Relaxed structures: ScN

Films of ScN with (110) faces were cut to different thicknesses. Each has the bulk's composition, and bare surfaces. The in-plane lattice was held at the bulk's, and all atoms relaxed.

The (110) surface of ScN (Fm-3m), 6.4 Å film, relaxed in PBE (VASP):
8
Lattice="3.1948 0 0 0 4.5181 0 0 0 17.7922" pbc="T T F"
N 1.597 0 6.626
Sc 1.597 2.259 6.635
Sc 0 0 7.966
N 0 2.259 7.966
N 1.597 0 9.826
Sc 1.597 2.259 9.826
Sc 0 0 11.157
N 0 2.259 11.166

The (110) surface of ScN (Fm-3m), 8.0 Å film, relaxed in PBE (VASP):
10
Lattice="3.1948 0 0 0 4.5181 0 0 0 19.3895" pbc="T T F"
N 1.597 0 6.589
Sc 1.597 2.259 6.618
Sc 0 0 8.028
N 0 2.259 8.032
N 1.597 0 9.695
Sc 1.597 2.259 9.695
Sc 0 0 11.362
N 0 2.259 11.357
N 1.597 0 12.801
Sc 1.597 2.259 12.772

The (110) surface of ScN (Fm-3m), 9.6 Å film, relaxed in PBE (VASP):
12
Lattice="3.1948 0 0 0 4.5181 0 0 0 20.9869" pbc="T T F"
N 1.597 0 6.613
Sc 1.597 2.259 6.627
Sc 0 0 7.991
N 0 2.259 7.989
N 1.597 0 9.767
Sc 1.597 2.259 9.759
Sc 0 0 11.228
N 0 2.259 11.22
N 1.597 0 12.998
Sc 1.597 2.259 12.996
Sc 0 0 14.36
N 0 2.259 14.374

The (110) surface of ScN (Fm-3m), 11.2 Å film, relaxed in PBE (VASP):
14
Lattice="3.1948 0 0 0 4.5181 0 0 0 22.5843" pbc="T T F"
N 1.597 0 6.598
Sc 1.597 2.259 6.621
Sc 0 0 8.01
N 0 2.259 8.012
N 1.597 0 9.72
Sc 1.597 2.259 9.723
Sc 0 0 11.292
N 0 2.259 11.292
N 1.597 0 12.864
Sc 1.597 2.259 12.861
Sc 0 0 14.574
N 0 2.259 14.572
N 1.597 0 15.987
Sc 1.597 2.259 15.963
